Mn2Fe5 (P-1)

The starting structure is a calculated one from the Alexandria database (agm005531526).

Structure relaxed by r2SCAN in our DFT code. Also run on that structure: the hybrid HSE06 (our DFT code). Relaxed separately: PBEsol (our DFT code).

Computing times, on virtual CPUs of a shared AMD EPYC server
Method | k-points | One run
r2SCAN (our DFT code) | 7×6×5 | 86 s on 8 CPUs
r2SCAN (VASP) | 7×6×5 | not given
PBEsol (our DFT code) | 7×6×5 | 1.7 min on 4 CPUs
r2SCAN (our DFT code, second run) | 7×6×5 | 1.7 min on 4 CPUs
HSE06 (our DFT code) | 7×6×5 | 4.2 min on 16 CPUs
HSE12s (our DFT code) | 7×6×5 | 3.7 min on 16 CPUs
One run is the wall time to compute the 14-atom cell from scratch, at fixed geometry with those k-points, plus any analysis of its bands, orbitals and charges, which differs between methods.

r2SCAN tends to overstate a metal's moments. The formation energy's elemental references include antiferromagnetic fcc Mn. HSE06 tends to make a metal's bands too wide and its moments too large, so a GGA is often nearer to measurement. The spins were started parallel, and another order may lie lower.

The crystal is triclinic, P-1 (No. 2), with a = 4.826 Å, b = 5.884 Å, c = 6.644 Å, α = 90.0°, β = 82.9°, γ = 72.1°. Its sites are Mn 2i (0.003, 0.747, 0.003), 2i (0.711, 0.317, 0.417); Fe 2i (0.158, 0.457, 0.295), 2i (0.154, 0.964, 0.291), 2i (0.276, 0.176, 0.582), 2i (0.548, 0.107, 0.139), 2i (0.544, 0.620, 0.141).

Method | Formation energy (eV/atom) | Spin moment per atom (μB) | Volume per atom (Å³) | Bulk modulus (GPa)
r2SCAN | 0.115 | 2.95 | 12.72 | n/a
HSE06 | n/a | 3.16 | n/a | n/a
PBEsol | 0.056 | 1.73 | 10.74 | 243

It has no band gap in r2SCAN, and the states at the Fermi level are mainly Fe d. It has none in HSE06 or HSE12s either. The force field MEAM disagrees on the bulk modulus, giving 155 GPa. The machine-learned potential PET-OMat-S disagrees on the bulk modulus, giving 182 GPa.

At 0 K, PBEsol finds no imaginary vibration at the zone centre. In r2SCAN it is unstable against its elements.